Relaxed structures: ScHf2NbO8

In ScHf2NbO8, every Sc atom was replaced by Y, La or Lu. Each began in the structure of ScHf2NbO8, and the atoms and the lattice relaxed within its symmetry.

ScHf2NbO8 (I-4), relaxed in PBEsol:
{"group": "I-4", "cell": {"a": 5.02, "c": 10.322}, "sites": [["Hf", "2a", 0, 0, 0], ["Hf", "2d", 0, 0.5, 0.75], ["Nb", "2c", 0, 0.5, 0.25], ["O", "8g", 0.2161, 0.719, 0.9007], ["O", "8g", 0.2239, 0.7301, 0.1548], ["Sc", "2b", 0, 0, 0.5]]}

ScHf2NbO8 (I-4), relaxed in r2SCAN+rVV10:
{"group": "I-4", "cell": {"a": 5.025, "c": 10.343}, "sites": [["Hf", "2a", 0, 0, 0], ["Hf", "2d", 0, 0.5, 0.75], ["Nb", "2c", 0, 0.5, 0.25], ["O", "8g", 0.2146, 0.7194, 0.901], ["O", "8g", 0.2251, 0.7284, 0.1552], ["Sc", "2b", 0, 0, 0.5]]}

YHf2NbO8 (I-4), relaxed in PBEsol:
{"group": "I-4", "cell": {"a": 5.122, "c": 10.462}, "sites": [["Hf", "2a", 0, 0, 0], ["Hf", "2d", 0, 0.5, 0.75], ["Nb", "2c", 0, 0.5, 0.25], ["O", "8g", 0.1886, 0.7269, 0.8956], ["O", "8g", 0.208, 0.2677, 0.3453], ["Y", "2b", 0, 0, 0.5]]}

YHf2NbO8 (I-4), relaxed in r2SCAN:
{"group": "I-4", "cell": {"a": 5.145, "c": 10.527}, "sites": [["Hf", "2a", 0, 0, 0], ["Hf", "2d", 0, 0.5, 0.75], ["Nb", "2c", 0, 0.5, 0.25], ["O", "8g", 0.1854, 0.7262, 0.8966], ["O", "8g", 0.2057, 0.2668, 0.344], ["Y", "2b", 0, 0, 0.5]]}

YHf2NbO8 (I-4), relaxed in r2SCAN+rVV10:
{"group": "I-4", "cell": {"a": 5.13, "c": 10.486}, "sites": [["Hf", "2a", 0, 0, 0], ["Hf", "2d", 0, 0.5, 0.75], ["Nb", "2c", 0, 0.5, 0.25], ["O", "8g", 0.1874, 0.7269, 0.8959], ["O", "8g", 0.2074, 0.2675, 0.3448], ["Y", "2b", 0, 0, 0.5]]}

LaHf2NbO8 (I-4), unstable to distortion according to a learned potential, relaxed in PBEsol:
{"group": "I-4", "cell": {"a": 5.238, "c": 10.641}, "sites": [["Hf", "2a", 0, 0, 0], ["Hf", "2d", 0, 0.5, 0.75], ["La", "2b", 0, 0, 0.5], ["Nb", "2c", 0, 0.5, 0.25], ["O", "8g", 0.169, 0.7282, 0.8935], ["O", "8g", 0.2052, 0.2747, 0.3424]]}

LaHf2NbO8 (I-4), unstable to distortion according to a learned potential, relaxed in r2SCAN:
{"group": "I-4", "cell": {"a": 5.266, "c": 10.717}, "sites": [["Hf", "2a", 0, 0, 0], ["Hf", "2d", 0, 0.5, 0.75], ["La", "2b", 0, 0, 0.5], ["Nb", "2c", 0, 0.5, 0.25], ["O", "8g", 0.1653, 0.7277, 0.8944], ["O", "8g", 0.2027, 0.2738, 0.341]]}

LaHf2NbO8 (I-4), unstable to distortion according to a learned potential, relaxed in r2SCAN+rVV10:
{"group": "I-4", "cell": {"a": 5.249, "c": 10.674}, "sites": [["Hf", "2a", 0, 0, 0], ["Hf", "2d", 0, 0.5, 0.75], ["La", "2b", 0, 0, 0.5], ["Nb", "2c", 0, 0.5, 0.25], ["O", "8g", 0.1676, 0.7283, 0.8938], ["O", "8g", 0.2048, 0.2749, 0.3418]]}

LuHf2NbO8 (I-4), relaxed in PBEsol:
{"group": "I-4", "cell": {"a": 5.092, "c": 10.42}, "sites": [["Hf", "2a", 0, 0, 0], ["Hf", "2d", 0, 0.5, 0.75], ["Lu", "2b", 0, 0, 0.5], ["Nb", "2c", 0, 0.5, 0.25], ["O", "8g", 0.1947, 0.726, 0.8966], ["O", "8g", 0.2105, 0.2667, 0.3456]]}

LuHf2NbO8 (I-4), relaxed in r2SCAN:
{"group": "I-4", "cell": {"a": 5.111, "c": 10.478}, "sites": [["Hf", "2a", 0, 0, 0], ["Hf", "2d", 0, 0.5, 0.75], ["Lu", "2b", 0, 0, 0.5], ["Nb", "2c", 0, 0.5, 0.25], ["O", "8g", 0.192, 0.7253, 0.8977], ["O", "8g", 0.2082, 0.2656, 0.3444]]}

LuHf2NbO8 (I-4), relaxed in r2SCAN+rVV10:
{"group": "I-4", "cell": {"a": 5.096, "c": 10.435}, "sites": [["Hf", "2a", 0, 0, 0], ["Hf", "2d", 0, 0.5, 0.75], ["Lu", "2b", 0, 0, 0.5], ["Nb", "2c", 0, 0.5, 0.25], ["O", "8g", 0.194, 0.7259, 0.897], ["O", "8g", 0.2098, 0.2663, 0.3453]]}

YHf2NbO8 (I-4), held on the lattice of ScHf2NbO8, relaxed in HSE06:
{"group": "I-4", "cell": {"a": 5.032, "c": 10.373}, "sites": [["Hf", "2a", 0, 0, 0], ["Hf", "2d", 0, 0.5, 0.75], ["Nb", "2c", 0, 0.5, 0.25], ["O", "8g", 0.1957, 0.7294, 0.8936], ["O", "8g", 0.2125, 0.2704, 0.3469], ["Y", "2b", 0, 0, 0.5]]}

YHf2NbO8 (I-4), held on the lattice of ScHf2NbO8, relaxed in PBEsol:
{"group": "I-4", "cell": {"a": 5.02, "c": 10.322}, "sites": [["Hf", "2a", 0, 0, 0], ["Hf", "2d", 0, 0.5, 0.75], ["Nb", "2c", 0, 0.5, 0.25], ["O", "8g", 0.1987, 0.7315, 0.8925], ["O", "8g", 0.2153, 0.2691, 0.3483], ["Y", "2b", 0, 0, 0.5]]}

YHf2NbO8 (I-4), held on the lattice of ScHf2NbO8, relaxed in r2SCAN:
{"group": "I-4", "cell": {"a": 5.037, "c": 10.388}, "sites": [["Hf", "2a", 0, 0, 0], ["Hf", "2d", 0, 0.5, 0.75], ["Nb", "2c", 0, 0.5, 0.25], ["O", "8g", 0.1954, 0.7304, 0.8938], ["O", "8g", 0.2131, 0.2682, 0.3468], ["Y", "2b", 0, 0, 0.5]]}

YHf2NbO8 (I-4), held on the lattice of ScHf2NbO8, relaxed in r2SCAN+rVV10:
{"group": "I-4", "cell": {"a": 5.025, "c": 10.342}, "sites": [["Hf", "2a", 0, 0, 0], ["Hf", "2d", 0, 0.5, 0.75], ["Nb", "2c", 0, 0.5, 0.25], ["O", "8g", 0.1973, 0.7312, 0.893], ["O", "8g", 0.2145, 0.2689, 0.3477], ["Y", "2b", 0, 0, 0.5]]}
